Relaxed structures: ZrFeRhGa

One point defect at a time was put into ZrFeRhGa: Fe vacancy; Zr-on-Ga antisite. The perfect cell has 32 atoms. Its lattice was held, and the atoms relaxed.

A neutral Fe vacancy in ZrFeRhGa (F-43m), 32-atom cell, relaxed in r2SCAN (VASP):
{"group": "F-43m", "cell": {"a": 12.307}, "sites": [["Fe", "4c", 0.25, 0.25, 0.25], ["Fe", "24f", 0, 0, 0.251], ["Ga", "16e", 0.1232, 0.1232, 0.8768], ["Ga", "16e", 0.1239, 0.1239, 0.3761], ["Rh", "4a", 0, 0, 0], ["Rh", "4b", 0, 0, 0.5], ["Rh", "24g", 0.0019, 0.25, 0.25], ["Zr", "16e", 0.1259, 0.1259, 0.1259], ["Zr", "16e", 0.1288, 0.1288, 0.6288]]}

A neutral Fe vacancy in ZrFeRhGa (F-43m), 32-atom cell, relaxed in PBEsol (VASP):
{"group": "F-43m", "cell": {"a": 12.227}, "sites": [["Fe", "4c", 0.25, 0.25, 0.25], ["Fe", "24f", 0, 0, 0.2511], ["Ga", "16e", 0.1236, 0.1236, 0.8764], ["Ga", "16e", 0.1241, 0.1241, 0.3759], ["Rh", "4a", 0, 0, 0], ["Rh", "4b", 0, 0, 0.5], ["Rh", "24g", 0.0019, 0.25, 0.25], ["Zr", "16e", 0.1258, 0.1258, 0.1258], ["Zr", "16e", 0.1286, 0.1286, 0.6286]]}

A neutral Zr-on-Ga antisite in ZrFeRhGa (F-43m), 32-atom cell, relaxed in r2SCAN (VASP):
{"group": "F-43m", "cell": {"a": 12.307}, "sites": [["Fe", "16e", 0.1241, 0.1241, 0.1241], ["Fe", "16e", 0.1259, 0.1259, 0.6259], ["Ga", "4c", 0.25, 0.25, 0.25], ["Ga", "24f", 0, 0, 0.2495], ["Rh", "16e", 0.1241, 0.1241, 0.3759], ["Rh", "16e", 0.1246, 0.1246, 0.8754], ["Zr", "4a", 0, 0, 0], ["Zr", "4b", 0, 0, 0.5], ["Zr", "4d", 0.25, 0.25, 0.75], ["Zr", "24g", 0.0053, 0.25, 0.25]]}

A neutral Zr-on-Ga antisite in ZrFeRhGa (F-43m), 32-atom cell, relaxed in PBEsol (VASP):
{"group": "F-43m", "cell": {"a": 12.227}, "sites": [["Fe", "16e", 0.1242, 0.1242, 0.1242], ["Fe", "16e", 0.1261, 0.1261, 0.6261], ["Ga", "4c", 0.25, 0.25, 0.25], ["Ga", "24f", 0, 0, 0.2495], ["Rh", "16e", 0.1241, 0.1241, 0.3759], ["Rh", "16e", 0.1243, 0.1243, 0.8757], ["Zr", "4a", 0, 0, 0], ["Zr", "4b", 0, 0, 0.5], ["Zr", "4d", 0.25, 0.25, 0.75], ["Zr", "24g", 0.0052, 0.25, 0.25]]}
